Sc10Sb3As5Te2 (Amm2)

Sc10Sb3As5Te2 was derived from Sc5Bi4Se (I4/mmm) by replacing Se by Te, then replacing 37.5% of the Bi by Sb in an ordered pattern, then replacing Bi by As.

Method
We optimised the atoms and lattice with plane-wave r2SCAN in VASP, keeping the symmetry. For comparison we relaxed it with PBEsol (VASP) and the machine-learned potential MACE-MPA-0.

Computing times, on virtual CPUs of a shared Intel Xeon server
Method | k-points | One run
r2SCAN (VASP) | 5×5×5 | 2.6 min on 16 CPUs
PBEsol (VASP) | 5×5×5 | 3 min on 8 CPUs
r2SCAN-L (VASP) | 5×5×5 | 5 min on 8 CPUs
MACE-MPA-0 | n/a | under 1 s on 1 CPU
One run is the wall time to compute the 20-atom cell from scratch, at fixed geometry with those k-points, plus any analysis of its bands, orbitals and charges, which differs between methods.

The density of states is a broadened average over interpolated bands, and can be 20% or more from the value at the Fermi level itself.

Structure
Orthorhombic, Amm2 (No. 38), with a = 5.705 Å, b = 5.705 Å, c = 28.424 Å
Sc 2a (0, 0, 0.0076), 2b (1/2, 0, 0.4935), 2a (0, 0, 0.7967), 2b (1/2, 0, 0.3031), 2b (1/2, 0, 0.7040), 2a (0, 0, 0.2014), 2a (0, 0, 0.6078), 2b (1/2, 0, 0.1025), 2b (1/2, 0, 0.8919), 2a (0, 0, 0.3916)
Te 2a (0, 0, 0.4998), 2b (1/2, 0, 0.9981)
Sb 2a (0, 0, 0.9014), 2b (1/2, 0, 0.5987), 2b (1/2, 0, 0.2021)
As 2b (1/2, 0, 0.3983), 2a (0, 0, 0.1024), 2a (0, 0, 0.7018), 2b (1/2, 0, 0.7988), 2a (0, 0, 0.2982)

Properties
Property | r2SCAN | PBEsol | MACE-MPA-0
Formation energy (eV/atom) | −1.385 | −1.215 | −1.178
Volume per atom (Å³) | 23.13 | 22.23 | 23.23
Bulk modulus (GPa) | n/a | n/a | 70
Density of states within 0.4 eV of E_F (states/eV per atom) | 0.26 | 0.27 | n/a

It has no band gap in r2SCAN, and the states at the Fermi level are mainly Sc d.

Stability
At 0 K, MACE-MPA-0 finds no imaginary vibration in a supercell of 80 atoms.